Relaxed structures: AuZn

One point defect at a time was put into AuZn: Zn vacancy; Au-on-Zn antisite; Au vacancy. The perfect cell has 32 atoms. Its lattice was held, and the atoms relaxed.

A neutral Zn vacancy in AuZn (P63/mmc), 32-atom cell, relaxed in PBEsol (Quantum ESPRESSO):
{"group": "P-6m2", "cell": {"a": 7.859, "c": 10.759}, "sites": [["Au", "2i", "2/3", "1/3", 0.1243], ["Au", "2i", "2/3", "1/3", 0.3749], ["Au", "6n", 0.163, 0.3261, 0.1232], ["Au", "6n", 0.1671, 0.3342, 0.3741], ["Zn", "1b", 0, 0, 0.5], ["Zn", "2h", "1/3", "2/3", 0.2451], ["Zn", "3j", 0.0041, 0.5021, 0], ["Zn", "3k", 0.0011, 0.5005, 0.5], ["Zn", "6n", 0.3334, 0.1667, 0.2496]]}

A neutral Au-on-Zn antisite in AuZn (P63/mmc), 32-atom cell, relaxed in PBEsol (Quantum ESPRESSO):
{"group": "P-6m2", "cell": {"a": 7.859, "c": 10.759}, "sites": [["Au", "1a", 0, 0, 0], ["Au", "2i", "2/3", "1/3", 0.126], ["Au", "2i", "2/3", "1/3", 0.3747], ["Au", "6n", 0.1643, 0.3286, 0.3754], ["Au", "6n", 0.1751, 0.3501, 0.1264], ["Zn", "1b", 0, 0, 0.5], ["Zn", "2h", "1/3", "2/3", 0.2601], ["Zn", "3j", 0.5025, 0.0051, 0], ["Zn", "3k", 0.0006, 0.5003, 0.5], ["Zn", "6n", 0.3299, 0.1649, 0.2459]]}

A neutral Au vacancy in AuZn (P63/mmc), 32-atom cell, relaxed in PBEsol (Quantum ESPRESSO):
{"group": "P-3m1", "cell": {"a": 7.859, "c": 10.759}, "sites": [["Au", "1b", 0, 0, 0.5], ["Au", "2c", 0, 0, 0.242], ["Au", "3e", 0, 0.5, 0], ["Au", "3f", 0, 0.5, 0.5], ["Au", "6i", 0.0046, 0.5023, 0.7513], ["Zn", "2d", "1/3", "2/3", 0.127], ["Zn", "2d", "1/3", "2/3", 0.6228], ["Zn", "6i", 0.1581, 0.3162, 0.8854], ["Zn", "6i", 0.1658, 0.3316, 0.372]]}
